Relaxed structures: VPtSe4

In VPtSe4, every V atom was replaced by Ti, Nb or Ta. Each began in the structure of VPtSe4, and the atoms and the lattice relaxed within its symmetry.

TaPtSe4 (P2/m), held on the lattice of VPtSe4, relaxed in PBE+D3(BJ) (VASP):
{"group": "P2/m", "cell": {"a": 5.351, "b": 3.571, "c": 6.292, "beta": 90.25}, "sites": [["Pt", "1a", 0, 0, 0], ["Se", "2m", 0.2862, 0, 0.3309], ["Se", "2n", 0.2677, 0.5, 0.8361], ["Ta", "1f", 0, 0.5, 0.5]]}
